Relaxed structures: Mg3Al2O6

The amount of N in Mg3Al2O6 was varied, by putting it in place of one O atom (site 1 of 6) in cells of 33 and 11 atoms. In each cell the atoms and the lattice relaxed.

N substituting for O (site 1 of 6) in Mg3Al2O6 (R3m), 5.56% N, spin-polarized, relaxed in PBEsol (VASP):
33
Lattice="-0.019 5.4709 -0.0121 4.7095 2.719 -0.0241 -1.5178 -0.8763 -13.534" pbc="T T T"
O 0.028 0.016 -12.69
O 1.603 2.759 -12.705
O 3.172 5.48 -12.717
Mg 0.048 0.028 -10.713
Mg 1.603 2.758 -10.727
Mg 3.171 5.48 -10.74
O 3.18 1.836 -10.08
O 0.034 1.848 -10.032
O 1.598 4.576 -10.044
Mg 3.189 1.841 -8.124
Mg 0.038 1.861 -8.053
Mg 1.611 4.574 -8.065
O 3.177 5.52 -7.461
O 0.047 0.027 -7.45
O 1.64 2.744 -7.449
Al 0.071 0.041 -5.582
O 0.032 1.876 -5.601
O 1.622 4.56 -5.613
Al 3.172 5.489 -5.559
O 3.196 1.845 -5.528
Al 1.611 2.755 -5.547
N -0.02 -0.011 -3.68
O 1.555 2.69 -3.653
O 3.088 5.473 -3.665
Mg -0.06 1.857 -2.97
Mg 1.559 4.49 -2.982
Mg 3.1 1.79 -2.925
O -0.015 1.83 -0.988
O 3.118 1.8 -0.968
O 1.558 4.543 -1
Al 1.546 2.723 -0.067
Al 4.701 2.714 -0.089
Al 3.112 5.448 -0.079

N substituting for O (site 1 of 6) in Mg3Al2O6 (R3m), 16.7% N, spin-polarized, relaxed in PBEsol (VASP):
11
Lattice="3.1423 0 0 -1.5711 -2.7213 0 0 1.8142 -13.8228" pbc="T T T"
Al 1.571 -0.907 -13.804
O 0 0 -12.904
Mg 0 0 -10.917
O 1.571 -0.907 -10.254
Mg 1.571 -0.907 -8.273
O 0 0 -7.658
O 1.571 -0.907 -5.798
Al 0 0 -5.752
N 0 0 -3.787
Mg 1.571 -0.907 -2.876
O 1.571 -0.907 -0.91
